Relaxed structures: MgInP2C2

In MgInP2C2, every In atom was replaced by Zn, Ga or Sn. Each began in the structure of MgInP2C2, and the atoms and the lattice relaxed within its symmetry.

MgInP2C2 (Pmm2), unstable to distortion according to a learned potential, relaxed in LDA (CP2K):
{"group": "Pmm2", "cell": {"a": 2.573, "b": 5.427, "c": 7.141}, "sites": [["C", "1b", 0, 0.5, 0.5041], ["C", "1d", 0.5, 0.5, 0.5988], ["In", "1a", 0, 0, 0.352], ["Mg", "1c", 0.5, 0, 0.9454], ["P", "1b", 0, 0.5, 0.251], ["P", "1d", 0.5, 0.5, 0.8488]]}

MgZnP2C2 (Pmm2), unstable to distortion according to a learned potential, relaxed in r2SCAN (VASP):
{"group": "Pmm2", "cell": {"a": 2.588, "b": 4.119, "c": 9.263}, "sites": [["C", "1b", 0, 0.5, 0.5442], ["C", "1d", 0.5, 0.5, 0.615], ["Mg", "1c", 0.5, 0, 0.9638], ["P", "1b", 0, 0.5, 0.3493], ["P", "1d", 0.5, 0.5, 0.8099], ["Zn", "1a", 0, 0, 0.2178]]}

MgZnP2C2 (Pmm2), unstable to distortion according to a learned potential, relaxed in LDA (CP2K):
{"group": "Pmm2", "cell": {"a": 2.561, "b": 4.089, "c": 9.203}, "sites": [["C", "1b", 0, 0.5, 0.5429], ["C", "1d", 0.5, 0.5, 0.6136], ["Mg", "1c", 0.5, 0, 0.9668], ["P", "1b", 0, 0.5, 0.3476], ["P", "1d", 0.5, 0.5, 0.809], ["Zn", "1a", 0, 0, 0.2201]]}

MgGaP2C2 (Pmm2), unstable to distortion according to a learned potential, relaxed in r2SCAN (VASP):
{"group": "Pmm2", "cell": {"a": 2.589, "b": 4.402, "c": 8.986}, "sites": [["C", "1b", 0, 0.5, 0.5433], ["C", "1d", 0.5, 0.5, 0.6158], ["Ga", "1a", 0, 0, 0.2252], ["Mg", "1c", 0.5, 0, 0.9569], ["P", "1b", 0, 0.5, 0.3412], ["P", "1d", 0.5, 0.5, 0.8175]]}

MgGaP2C2 (Pmm2), unstable to distortion according to a learned potential, relaxed in LDA (CP2K):
{"group": "Pmm2", "cell": {"a": 2.565, "b": 4.393, "c": 8.908}, "sites": [["C", "1b", 0, 0.5, 0.5424], ["C", "1d", 0.5, 0.5, 0.6148], ["Ga", "1a", 0, 0, 0.2276], ["Mg", "1c", 0.5, 0, 0.9583], ["P", "1b", 0, 0.5, 0.3393], ["P", "1d", 0.5, 0.5, 0.8175]]}

MgSnP2C2 (Pmm2), unstable to distortion according to a learned potential, relaxed in r2SCAN (VASP):
{"group": "Pmm2", "cell": {"a": 2.644, "b": 5.012, "c": 8.612}, "sites": [["C", "1b", 0, 0.5, 0.5483], ["C", "1d", 0.5, 0.5, 0.6237], ["Mg", "1c", 0.5, 0, 0.923], ["P", "1b", 0, 0.5, 0.3374], ["P", "1d", 0.5, 0.5, 0.8342], ["Sn", "1a", 0, 0, 0.2334]]}

MgSnP2C2 (Pmm2), unstable to distortion according to a learned potential, relaxed in LDA (CP2K) (doubtful: it relaxed to a cell whose proportions differ from the given one's by over 8%):
{"group": "Pmm2", "cell": {"a": 2.586, "b": 5.281, "c": 7.921}, "sites": [["C", "1b", 0, 0.5, 0.5393], ["C", "1d", 0.5, 0.5, 0.6223], ["Mg", "1c", 0.5, 0, 0.9165], ["P", "1b", 0, 0.5, 0.3111], ["P", "1d", 0.5, 0.5, 0.8504], ["Sn", "1a", 0, 0, 0.2604]]}
